Crystal record: NbSi2O6 (C222)

NbSi2O6 was derived from TiSi2O6 (C222; itself made from SiO2 by substitution) by replacing Ti by Nb.

Structure relaxed by PBE in the program VASP. Relaxed separately: the machine-learned potential SevenNet-l3i5.

Computing times, on virtual CPUs of a shared server
Method | k-points | One run
PBE (VASP) | 7×7×5 | 3.9 min on 1 CPU
r2SCAN (VASP) | 7×7×5 | 2.8 min on 8 CPUs
SevenNet-l3i5 | n/a | under 1 s on 1 CPU
One run is the wall time to compute the 9-atom cell from scratch, at fixed geometry with those k-points, plus any analysis of its bands, orbitals and charges, which differs between methods.

The density of states is a broadened average over interpolated bands, and can be 20% or more from the value at the Fermi level itself.

Property | PBE | SevenNet-l3i5
Formation energy (eV/atom) | −2.564 | −2.544
Volume per atom (Å³) | 16.72 | 17.29
Bulk modulus (GPa) | 86 | n/a
Density of states at E_F (states/eV per atom) | 0.30 | n/a
Shear modulus (GPa) | 23 | n/a
Highest phonon at Γ (cm⁻¹) | 1093 | 1098

It has no band gap in PBE, and the states at the Fermi level are mainly Nb d.

At 0 K, PBE finds no imaginary vibration at the zone centre, though SevenNet-l3i5 finds almost no stiffness against one strain.

data_NbSi2O6
_symmetry_space_group_name_H-M 'C222'
_symmetry_Int_Tables_number 21
_cell_length_a 4.812
_cell_length_b 9.958
_cell_length_c 6.279
_cell_angle_alpha 90
_cell_angle_beta 90
_cell_angle_gamma 90
loop_
_atom_site_label
_atom_site_fract_x
_atom_site_fract_y
_atom_site_fract_z
O1 0.3645 0.1277 0.2012
O2 0 0.1928 0.5
Si1 0.25 0.25 0.3498
Nb1 0 0.5 0